Crystal record: Ag2CuS2 (P21/c)

This crystal was modelled from Ag2HgS2 (P21/c) by replacing Hg by Cu.

We optimised the atoms and lattice with plane-wave PBEsol in VASP, keeping the symmetry. For comparison we relaxed it with the machine-learned potential PET-OMAD-S.

Computing times, on virtual CPUs of a shared Intel Xeon server
Method | k-points | One run
PBEsol (VASP) | 8×4×5 | 3.4 min on 2 CPUs
HSE06 (VASP) | 5×2×3 | 12 min on 16 CPUs
PET-OMAD-S | n/a | under 1 s on 1 CPU
One run is the wall time to compute the 10-atom cell from scratch, at fixed geometry with those k-points, plus any analysis of its bands, orbitals and charges, which differs between methods.

The cell's proportions changed by 83% as it relaxed. The formation energy's elemental references include the S8 molecule. The density of states is a broadened average over interpolated bands, and can be 20% or more from the value at the Fermi level itself.

The crystal is monoclinic (P21/c). Its primitive cell in extended XYZ format, in Å:
10
Lattice="3.2972 0 -1.0184 0 8.2167 0 -3.0881 0 7.3365" pbc="T T T"
S -1.821 0.481 5.399
S 2.03 7.735 0.919
S 0.486 4.59 4.587
S -0.277 3.627 1.731
Ag 0.765 5.636 0.545
Ag -0.556 2.58 5.773
Ag 0.988 1.528 2.105
Ag -0.779 6.689 4.213
Cu -1.544 4.108 3.668
Cu 0 0 0

Property | Method and value
Formation energy (eV/atom) | PBEsol gives −0.069, PET-OMAD-S gives −0.076
Volume per atom (Å³) | PBEsol gives 17.29, PET-OMAD-S gives 17.30
Bulk modulus (GPa) | PBEsol gives 73, PET-OMAD-S gives 75
Density of states at E_F (states/eV per atom) | PBEsol gives 0.39
Shear modulus (GPa) | PBEsol gives 13, PET-OMAD-S gives 10
Debye temperature from elasticity (K) | PBEsol gives 180, PET-OMAD-S gives 160

It has no band gap in PBEsol, and the states at the Fermi level are mainly S p and Cu d. Local-orbital vdW-DF in the program SIESTA disagrees on the volume per atom, giving 20.28 Å³.

At 0 K, PET-OMAD-S finds a vibration that is very soft or unstable.